Relaxed structures: Ir3Pt

Films of Ir3Pt were cut with (001) or (010) faces. Each has the bulk's composition, and bare surfaces. Indices refer to the conventional cell of the ordered crystal (Pmmn). On the cubic axes of the simpler crystal in which Ir and Pt aren't told apart, (001) is of the type {110} and (010) is of the type {100}. The in-plane lattice was held at the bulk's, and all atoms relaxed.

The (001) surface of Ir3Pt (Pmmn), 10.9 Å film, relaxed in PBEsol (Quantum ESPRESSO):
8
Lattice="2.7254 0 0 0 3.8463 0 0 0 22.5707" pbc="T T F"
Ir 1.363 1.923 6.665
Pt 0 0 7.84
Ir 1.363 1.923 9.28
Ir 0 0 10.643
Ir 1.363 1.923 11.927
Ir 0 0 13.29
Pt 1.363 1.923 14.73
Ir 0 0 15.906
